Relaxed structures: AuSn

Biaxial strain was applied to AuSn in the (0001) plane. Positive strain is tensile. The atoms and the rest of the lattice relaxed, so that the only stress is the imposed one.

AuSn (P63/mmc), relaxed in PBEsol+D3(BJ) (GPAW):
{"group": "P6_3/mmc", "cell": {"a": 4.268, "c": 5.514}, "sites": [["Au", "2a", 0, 0, 0], ["Sn", "2c", "1/3", "2/3", 0.25]]}

AuSn (P63/mmc), relaxed in LAK (VASP):
{"group": "P6_3/mmc", "cell": {"a": 4.482, "c": 5.782}, "sites": [["Au", "2a", 0, 0, 0], ["Sn", "2c", "1/3", "2/3", 0.25]]}

AuSn (P63/mmc), relaxed in AM05 (SIESTA):
{"group": "P6_3/mmc", "cell": {"a": 4.353, "c": 5.558}, "sites": [["Au", "2a", 0, 0, 0], ["Sn", "2c", "1/3", "2/3", 0.25]]}

AuSn (P63/mmc), -2% biaxial strain in the (0001) plane, relaxed in r2SCAN (VASP) (doubtful):
{"group": "P6_3/mmc", "cell": {"a": 4.273, "c": 5.679}, "sites": [["Au", "2a", 0, 0, 0], ["Sn", "2c", "1/3", "2/3", 0.25]]}

AuSn (P63/mmc), -2% biaxial strain in the (0001) plane, relaxed in PBEsol (Quantum ESPRESSO):
{"group": "P6_3/mmc", "cell": {"a": 4.244, "c": 5.62}, "sites": [["Au", "2a", 0, 0, 0], ["Sn", "2c", "1/3", "2/3", 0.25]]}

AuSn (P63/mmc), -2% biaxial strain in the (0001) plane, relaxed in PBEsol+D3(BJ) (GPAW):
{"group": "P6_3/mmc", "cell": {"a": 4.183, "c": 5.611}, "sites": [["Au", "2a", 0, 0, 0], ["Sn", "2c", "1/3", "2/3", 0.25]]}

AuSn (P63/mmc), -2% biaxial strain in the (0001) plane, relaxed in LAK (VASP):
{"group": "P6_3/mmc", "cell": {"a": 4.392, "c": 5.906}, "sites": [["Au", "2a", 0, 0, 0], ["Sn", "2c", "1/3", "2/3", 0.25]]}

AuSn (P63/mmc), -2% biaxial strain in the (0001) plane, relaxed in HSE06 (VASP):
{"group": "P6_3/mmc", "cell": {"a": 4.277, "c": 5.669}, "sites": [["Au", "2a", 0, 0, 0], ["Sn", "2c", "1/3", "2/3", 0.25]]}

AuSn (P63/mmc), -2% biaxial strain in the (0001) plane, relaxed in AM05 (SIESTA):
{"group": "P6_3/mmc", "cell": {"a": 4.266, "c": 5.659}, "sites": [["Au", "2a", 0, 0, 0], ["Sn", "2c", "1/3", "2/3", 0.25]]}

AuSn (P63/mmc), -1% biaxial strain in the (0001) plane, relaxed in r2SCAN (VASP):
{"group": "P6_3/mmc", "cell": {"a": 4.317, "c": 5.627}, "sites": [["Au", "2a", 0, 0, 0], ["Sn", "2c", "1/3", "2/3", 0.25]]}

AuSn (P63/mmc), -1% biaxial strain in the (0001) plane, relaxed in PBEsol (Quantum ESPRESSO):
{"group": "P6_3/mmc", "cell": {"a": 4.287, "c": 5.569}, "sites": [["Au", "2a", 0, 0, 0], ["Sn", "2c", "1/3", "2/3", 0.25]]}

AuSn (P63/mmc), -1% biaxial strain in the (0001) plane, relaxed in PBEsol+D3(BJ) (GPAW):
{"group": "P6_3/mmc", "cell": {"a": 4.226, "c": 5.557}, "sites": [["Au", "2a", 0, 0, 0], ["Sn", "2c", "1/3", "2/3", 0.25]]}

AuSn (P63/mmc), -1% biaxial strain in the (0001) plane, relaxed in LAK (VASP):
{"group": "P6_3/mmc", "cell": {"a": 4.437, "c": 5.837}, "sites": [["Au", "2a", 0, 0, 0], ["Sn", "2c", "1/3", "2/3", 0.25]]}

AuSn (P63/mmc), -1% biaxial strain in the (0001) plane, relaxed in HSE06 (VASP):
{"group": "P6_3/mmc", "cell": {"a": 4.32, "c": 5.622}, "sites": [["Au", "2a", 0, 0, 0], ["Sn", "2c", "1/3", "2/3", 0.25]]}

AuSn (P63/mmc), -1% biaxial strain in the (0001) plane, relaxed in AM05 (SIESTA):
{"group": "P6_3/mmc", "cell": {"a": 4.309, "c": 5.604}, "sites": [["Au", "2a", 0, 0, 0], ["Sn", "2c", "1/3", "2/3", 0.25]]}

AuSn (P63/mmc), +1% biaxial strain in the (0001) plane, relaxed in r2SCAN (VASP):
{"group": "P6_3/mmc", "cell": {"a": 4.404, "c": 5.553}, "sites": [["Au", "2a", 0, 0, 0], ["Sn", "2c", "1/3", "2/3", 0.25]]}

AuSn (P63/mmc), +1% biaxial strain in the (0001) plane, relaxed in PBEsol (Quantum ESPRESSO):
{"group": "P6_3/mmc", "cell": {"a": 4.374, "c": 5.495}, "sites": [["Au", "2a", 0, 0, 0], ["Sn", "2c", "1/3", "2/3", 0.25]]}

AuSn (P63/mmc), +1% biaxial strain in the (0001) plane, relaxed in PBEsol+D3(BJ) (GPAW):
{"group": "P6_3/mmc", "cell": {"a": 4.311, "c": 5.479}, "sites": [["Au", "2a", 0, 0, 0], ["Sn", "2c", "1/3", "2/3", 0.25]]}

AuSn (P63/mmc), +1% biaxial strain in the (0001) plane, relaxed in LAK (VASP):
{"group": "P6_3/mmc", "cell": {"a": 4.527, "c": 5.742}, "sites": [["Au", "2a", 0, 0, 0], ["Sn", "2c", "1/3", "2/3", 0.25]]}

AuSn (P63/mmc), +1% biaxial strain in the (0001) plane, relaxed in HSE06 (VASP):
{"group": "P6_3/mmc", "cell": {"a": 4.407, "c": 5.554}, "sites": [["Au", "2a", 0, 0, 0], ["Sn", "2c", "1/3", "2/3", 0.25]]}

AuSn (P63/mmc), +1% biaxial strain in the (0001) plane, relaxed in AM05 (SIESTA):
{"group": "P6_3/mmc", "cell": {"a": 4.396, "c": 5.525}, "sites": [["Au", "2a", 0, 0, 0], ["Sn", "2c", "1/3", "2/3", 0.25]]}

AuSn (P63/mmc), +2% biaxial strain in the (0001) plane, relaxed in r2SCAN (VASP):
{"group": "P6_3/mmc", "cell": {"a": 4.448, "c": 5.522}, "sites": [["Au", "2a", 0, 0, 0], ["Sn", "2c", "1/3", "2/3", 0.25]]}

AuSn (P63/mmc), +2% biaxial strain in the (0001) plane, relaxed in PBEsol (Quantum ESPRESSO):
{"group": "P6_3/mmc", "cell": {"a": 4.417, "c": 5.464}, "sites": [["Au", "2a", 0, 0, 0], ["Sn", "2c", "1/3", "2/3", 0.25]]}

AuSn (P63/mmc), +2% biaxial strain in the (0001) plane, relaxed in PBEsol+D3(BJ) (GPAW):
{"group": "P6_3/mmc", "cell": {"a": 4.354, "c": 5.448}, "sites": [["Au", "2a", 0, 0, 0], ["Sn", "2c", "1/3", "2/3", 0.25]]}

AuSn (P63/mmc), +2% biaxial strain in the (0001) plane, relaxed in LAK (VASP):
{"group": "P6_3/mmc", "cell": {"a": 4.571, "c": 5.71}, "sites": [["Au", "2a", 0, 0, 0], ["Sn", "2c", "1/3", "2/3", 0.25]]}

AuSn (P63/mmc), +2% biaxial strain in the (0001) plane, relaxed in HSE06 (VASP):
{"group": "P6_3/mmc", "cell": {"a": 4.451, "c": 5.525}, "sites": [["Au", "2a", 0, 0, 0], ["Sn", "2c", "1/3", "2/3", 0.25]]}

AuSn (P63/mmc), +2% biaxial strain in the (0001) plane, relaxed in AM05 (SIESTA):
{"group": "P6_3/mmc", "cell": {"a": 4.44, "c": 5.496}, "sites": [["Au", "2a", 0, 0, 0], ["Sn", "2c", "1/3", "2/3", 0.25]]}

AuSn (P63/mmc), +2% biaxial strain in the (0001) plane, other dimensions held, relaxed in r2SCAN (VASP):
{"group": "P6_3/mmc", "cell": {"a": 4.448, "c": 5.587}, "sites": [["Au", "2a", 0, 0, 0], ["Sn", "2c", "1/3", "2/3", 0.25]]}

AuSn (P63/mmc), +2% biaxial strain in the (0001) plane, other dimensions held, relaxed in PBEsol (Quantum ESPRESSO):
{"group": "P6_3/mmc", "cell": {"a": 4.417, "c": 5.53}, "sites": [["Au", "2a", 0, 0, 0], ["Sn", "2c", "1/3", "2/3", 0.25]]}

AuSn (P63/mmc), +2% biaxial strain in the (0001) plane, other dimensions held, relaxed in PBEsol+D3(BJ) (GPAW):
{"group": "P6_3/mmc", "cell": {"a": 4.354, "c": 5.514}, "sites": [["Au", "2a", 0, 0, 0], ["Sn", "2c", "1/3", "2/3", 0.25]]}

AuSn (P63/mmc), +2% biaxial strain in the (0001) plane, other dimensions held, relaxed in LAK (VASP):
{"group": "P6_3/mmc", "cell": {"a": 4.571, "c": 5.784}, "sites": [["Au", "2a", 0, 0, 0], ["Sn", "2c", "1/3", "2/3", 0.25]]}

AuSn (P63/mmc), +2% biaxial strain in the (0001) plane, other dimensions held, relaxed in HSE06 (VASP):
{"group": "P6_3/mmc", "cell": {"a": 4.451, "c": 5.585}, "sites": [["Au", "2a", 0, 0, 0], ["Sn", "2c", "1/3", "2/3", 0.25]]}

AuSn (P63/mmc), +2% biaxial strain in the (0001) plane, other dimensions held, relaxed in AM05 (SIESTA):
{"group": "P6_3/mmc", "cell": {"a": 4.44, "c": 5.559}, "sites": [["Au", "2a", 0, 0, 0], ["Sn", "2c", "1/3", "2/3", 0.25]]}
